Relaxed structures: Ba2SnTiO6

A uniaxial stress strained Ba2SnTiO6 along [001]. Positive strain is tensile. The atoms and the rest of the lattice relaxed, so that the only stress is the imposed one.

Ba2SnTiO6 (Fm-3m), -2% uniaxial strain along [001], relaxed in PBEsol (VASP):
{"group": "I4/mmm", "cell": {"a": 5.77, "c": 7.954}, "sites": [["Ba", "4d", 0, 0.5, 0.25], ["O", "4e", 0, 0, 0.2433], ["O", "8h", 0.2437, 0.2437, 0], ["Sn", "2b", 0, 0, 0.5], ["Ti", "2a", 0, 0, 0]]}

Ba2SnTiO6 (Fm-3m), -1% uniaxial strain along [001], relaxed in PBEsol (VASP):
{"group": "I4/mmm", "cell": {"a": 5.754, "c": 8.035}, "sites": [["Ba", "4d", 0, 0.5, 0.25], ["O", "4e", 0, 0, 0.2434], ["O", "8h", 0.2436, 0.2436, 0], ["Sn", "2b", 0, 0, 0.5], ["Ti", "2a", 0, 0, 0]]}

Ba2SnTiO6 (Fm-3m), +1% uniaxial strain along [001], relaxed in PBEsol (VASP):
{"group": "I4/mmm", "cell": {"a": 5.725, "c": 8.198}, "sites": [["Ba", "4d", 0, 0.5, 0.25], ["O", "4e", 0, 0, 0.2437], ["O", "8h", 0.2434, 0.2434, 0], ["Sn", "2b", 0, 0, 0.5], ["Ti", "2a", 0, 0, 0]]}

Ba2SnTiO6 (Fm-3m), +2% uniaxial strain along [001], relaxed in PBEsol (VASP):
{"group": "I4/mmm", "cell": {"a": 5.711, "c": 8.279}, "sites": [["Ba", "4d", 0, 0.5, 0.25], ["O", "4e", 0, 0, 0.2439], ["O", "8h", 0.2433, 0.2433, 0], ["Sn", "2b", 0, 0, 0.5], ["Ti", "2a", 0, 0, 0]]}

Ba2SnTiO6 (Fm-3m), +2% uniaxial strain along [001], other dimensions held, relaxed in PBEsol (VASP):
{"group": "I4/mmm", "cell": {"a": 5.739, "c": 8.279}, "sites": [["Ba", "4d", 0, 0.5, 0.25], ["O", "4e", 0, 0, 0.2438], ["O", "8h", 0.2433, 0.2433, 0], ["Sn", "2b", 0, 0, 0.5], ["Ti", "2a", 0, 0, 0]]}
